Relaxed structures: ZrTiNi2Ge4

In ZrTiNi2Ge4, every Ti atom was replaced by V, Mo or Ta. Each began in the structure of ZrTiNi2Ge4, and the atoms and the lattice relaxed within its symmetry.

ZrTiNi2Ge4 (P4mm), relaxed in PBEsol (VASP):
{"group": "P4mm", "cell": {"a": 3.733, "c": 8.611}, "sites": [["Ge", "1a", 0, 0, 0.5624], ["Ge", "1b", 0.5, 0.5, 0.9013], ["Ge", "2c", 0, 0.5, 0.252], ["Ni", "2c", 0, 0.5, 0.7318], ["Ti", "1b", 0.5, 0.5, 0.488], ["Zr", "1a", 0, 0, 0.9985]]}

ZrTiNi2Ge4 (P4mm), relaxed in BEEF-vdW (VASP):
{"group": "P4mm", "cell": {"a": 3.795, "c": 8.727}, "sites": [["Ge", "1a", 0, 0, 0.5617], ["Ge", "1b", 0.5, 0.5, 0.9026], ["Ge", "2c", 0, 0.5, 0.252], ["Ni", "2c", 0, 0.5, 0.7318], ["Ti", "1b", 0.5, 0.5, 0.4878], ["Zr", "1a", 0, 0, 0.998]]}

ZrVNi2Ge4 (P4mm), spin-polarized, relaxed in PBEsol (VASP):
{"group": "P4mm", "cell": {"a": 3.675, "c": 8.647}, "sites": [["Ge", "1a", 0, 0, 0.5574], ["Ge", "1b", 0.5, 0.5, 0.9001], ["Ge", "2c", 0, 0.5, 0.2579], ["Ni", "2c", 0, 0.5, 0.7289], ["V", "1b", 0.5, 0.5, 0.4808], ["Zr", "1a", 0, 0, 0.0058]]}

ZrVNi2Ge4 (P4mm), spin-polarized, relaxed in BEEF-vdW (VASP):
{"group": "P4mm", "cell": {"a": 3.737, "c": 8.757}, "sites": [["Ge", "1a", 0, 0, 0.5566], ["Ge", "1b", 0.5, 0.5, 0.9018], ["Ge", "2c", 0, 0.5, 0.2577], ["Ni", "2c", 0, 0.5, 0.729], ["V", "1b", 0.5, 0.5, 0.4807], ["Zr", "1a", 0, 0, 0.0053]]}

ZrMoNi2Ge4 (P4mm), spin-polarized, relaxed in PBEsol (VASP):
{"group": "P4mm", "cell": {"a": 3.676, "c": 8.783}, "sites": [["Ge", "1a", 0, 0, 0.5658], ["Ge", "1b", 0.5, 0.5, 0.9006], ["Ge", "2c", 0, 0.5, 0.2519], ["Mo", "1b", 0.5, 0.5, 0.4757], ["Ni", "2c", 0, 0.5, 0.7329], ["Zr", "1a", 0, 0, 0.006]]}

ZrMoNi2Ge4 (P4mm), spin-polarized, relaxed in BEEF-vdW (VASP):
{"group": "P4mm", "cell": {"a": 3.73, "c": 8.923}, "sites": [["Ge", "1a", 0, 0, 0.5653], ["Ge", "1b", 0.5, 0.5, 0.9019], ["Ge", "2c", 0, 0.5, 0.2517], ["Mo", "1b", 0.5, 0.5, 0.4743], ["Ni", "2c", 0, 0.5, 0.7332], ["Zr", "1a", 0, 0, 0.0063]]}

ZrTaNi2Ge4 (P4mm), relaxed in PBEsol (VASP):
{"group": "P4mm", "cell": {"a": 3.713, "c": 8.779}, "sites": [["Ge", "1a", 0, 0, 0.567], ["Ge", "1b", 0.5, 0.5, 0.9011], ["Ge", "2c", 0, 0.5, 0.2485], ["Ni", "2c", 0, 0.5, 0.7342], ["Ta", "1b", 0.5, 0.5, 0.4817], ["Zr", "1a", 0, 0, 0.0024]]}

ZrTaNi2Ge4 (P4mm), relaxed in BEEF-vdW (VASP):
{"group": "P4mm", "cell": {"a": 3.77, "c": 8.897}, "sites": [["Ge", "1a", 0, 0, 0.5656], ["Ge", "1b", 0.5, 0.5, 0.9023], ["Ge", "2c", 0, 0.5, 0.2488], ["Ni", "2c", 0, 0.5, 0.7341], ["Ta", "1b", 0.5, 0.5, 0.4813], ["Zr", "1a", 0, 0, 0.0026]]}

ZrVNi2Ge4 (P4mm), held on the lattice of ZrTiNi2Ge4, spin-polarized, relaxed in r2SCAN (VASP):
{"group": "P4mm", "cell": {"a": 3.748, "c": 8.726}, "sites": [["Ge", "1a", 0, 0, 0.5646], ["Ge", "1b", 0.5, 0.5, 0.8962], ["Ge", "2c", 0, 0.5, 0.2573], ["Ni", "2c", 0, 0.5, 0.7284], ["V", "1b", 0.5, 0.5, 0.4805], ["Zr", "1a", 0, 0, 0.0049]]}

ZrVNi2Ge4 (P4mm), held on the lattice of ZrTiNi2Ge4, spin-polarized, relaxed in PBEsol (VASP):
{"group": "P4mm", "cell": {"a": 3.733, "c": 8.611}, "sites": [["Ge", "1a", 0, 0, 0.5594], ["Ge", "1b", 0.5, 0.5, 0.8989], ["Ge", "2c", 0, 0.5, 0.258], ["Ni", "2c", 0, 0.5, 0.7287], ["V", "1b", 0.5, 0.5, 0.4826], ["Zr", "1a", 0, 0, 0.0034]]}

ZrVNi2Ge4 (P4mm), held on the lattice of ZrTiNi2Ge4, spin-polarized, relaxed in BEEF-vdW (VASP):
{"group": "P4mm", "cell": {"a": 3.795, "c": 8.726}, "sites": [["Ge", "1a", 0, 0, 0.559], ["Ge", "1b", 0.5, 0.5, 0.9007], ["Ge", "2c", 0, 0.5, 0.2576], ["Ni", "2c", 0, 0.5, 0.7289], ["V", "1b", 0.5, 0.5, 0.4822], ["Zr", "1a", 0, 0, 0.0029]]}
